Relaxed structures: SnGe3Te4

In SnGe3Te4, every Te atom was replaced by S or Se. Each began in the structure of SnGe3Te4, and the atoms and the lattice relaxed within its symmetry.

SnGe3Te4 (P3m1), relaxed in rVV10 (our DFT code):
{"group": "P3m1", "cell": {"a": 8.241, "c": 4.539}, "sites": [["Ge", "3d", 0, 0.5, 0.0021], ["Sn", "1a", 0, 0, 0.0416], ["Te", "1c", "2/3", "1/3", 0.6596], ["Te", "3d", 0.1714, 0.3427, 0.6584]]}

SnGe3Te4 (P3m1), relaxed in BEEF-vdW (VASP):
{"group": "P3m1", "cell": {"a": 8.237, "c": 4.841}, "sites": [["Ge", "3d", 0.5003, 0.0005, 0.9889], ["Sn", "1a", 0, 0, 0.0287], ["Te", "1b", "1/3", "2/3", 0.6725], ["Te", "3d", 0.3416, 0.1708, 0.6716]]}

SnGe3Te4 (P3m1), relaxed in LDA (CP2K):
{"group": "P3m1", "cell": {"a": 7.905, "c": 4.369}, "sites": [["Ge", "3d", 0, 0.5, 0.0099], ["Sn", "1a", 0, 0, 0.0447], ["Te", "1c", "2/3", "1/3", 0.6543], ["Te", "3d", 0.1714, 0.3428, 0.6514]]}

SnGe3S4 (P3m1), relaxed in rVV10 (our DFT code):
{"group": "P3m1", "cell": {"a": 7.349, "c": 4.303}, "sites": [["Ge", "3d", 0.5004, 0.0007, 0.9832], ["S", "1c", "2/3", "1/3", 0.6687], ["S", "3d", 0.1714, 0.3429, 0.6756], ["Sn", "1a", 0, 0, 0.0377]]}

SnGe3S4 (P3m1), relaxed in r2SCAN+rVV10 (our DFT code) (doubtful: it relaxed to a cell whose proportions differ from the given one's by over 8%):
{"group": "P3m1", "cell": {"a": 7.066, "c": 4.574}, "sites": [["Ge", "3d", 0.5, 0.0001, 0.9731], ["S", "1c", "2/3", "1/3", 0.6806], ["S", "3d", 0.1706, 0.3412, 0.6855], ["Sn", "1a", 0, 0, 0.0265]]}

SnGe3S4 (P3m1), relaxed in LDA (CP2K):
{"group": "P3m1", "cell": {"a": 7.001, "c": 4.101}, "sites": [["Ge", "3d", 0.5004, 0.0008, 0.9916], ["S", "1c", "2/3", "1/3", 0.6602], ["S", "3d", 0.1714, 0.3428, 0.6657], ["Sn", "1a", 0, 0, 0.0507]]}

SnGe3Se4 (P3m1), relaxed in rVV10 (our DFT code):
{"group": "P3m1", "cell": {"a": 7.725, "c": 4.358}, "sites": [["Ge", "3d", 0.5003, 0.0005, 0.0069], ["Se", "1c", "2/3", "1/3", 0.3365], ["Se", "3d", 0.1715, 0.3431, 0.3331], ["Sn", "1a", 0, 0, 0.9609]]}

SnGe3Se4 (P3m1), relaxed in BEEF-vdW (VASP) (doubtful: it relaxed to a cell whose proportions differ from the given one's by over 8%):
{"group": "P3m1", "cell": {"a": 7.681, "c": 4.717}, "sites": [["Ge", "3d", 0.0002, 0.5001, 0.9791], ["Se", "1c", "2/3", "1/3", 0.6783], ["Se", "3d", 0.1708, 0.3417, 0.681], ["Sn", "1a", 0, 0, 0.0243]]}

SnGe3Se4 (P3m1), relaxed in r2SCAN+rVV10 (our DFT code) (doubtful: it relaxed to a cell whose proportions differ from the given one's by over 8%):
{"group": "P3m1", "cell": {"a": 7.436, "c": 4.589}, "sites": [["Ge", "3d", 0.5001, 0.0001, 0.9832], ["Se", "1c", "2/3", "1/3", 0.6742], ["Se", "3d", 0.1709, 0.3417, 0.6769], ["Sn", "1a", 0, 0, 0.0282]]}

SnGe3Se4 (P3m1), relaxed in LDA (CP2K):
{"group": "P3m1", "cell": {"a": 7.369, "c": 4.208}, "sites": [["Ge", "3d", 0.5005, 0.001, 0.0005], ["Se", "1c", "2/3", "1/3", 0.3423], ["Se", "3d", 0.1717, 0.3434, 0.3391], ["Sn", "1a", 0, 0, 0.9563]]}
